Relaxed structures: WMoSe4

In WMoSe4, every W atom was replaced by Ti, V, Ta or Re. Each began in the structure of WMoSe4, and the atoms and the lattice relaxed within its symmetry.

TiMoSe4 (P-6m2), relaxed in rev-vdW-DF2 (VASP):
{"group": "P-6m2", "cell": {"a": 3.383, "c": 12.807}, "sites": [["Mo", "1a", 0, 0, 0], ["Se", "2g", 0, 0, 0.3719], ["Se", "2h", "1/3", "2/3", 0.1287], ["Ti", "1d", "1/3", "2/3", 0.5]]}

TiMoSe4 (P-6m2), held on the lattice of WMoSe4, relaxed in rev-vdW-DF2 (VASP):
{"group": "P-6m2", "cell": {"a": 3.302, "c": 13.069}, "sites": [["Mo", "1a", 0, 0, 0], ["Se", "2g", 0, 0, 0.3724], ["Se", "2h", "1/3", "2/3", 0.1283], ["Ti", "1d", "1/3", "2/3", 0.5]]}
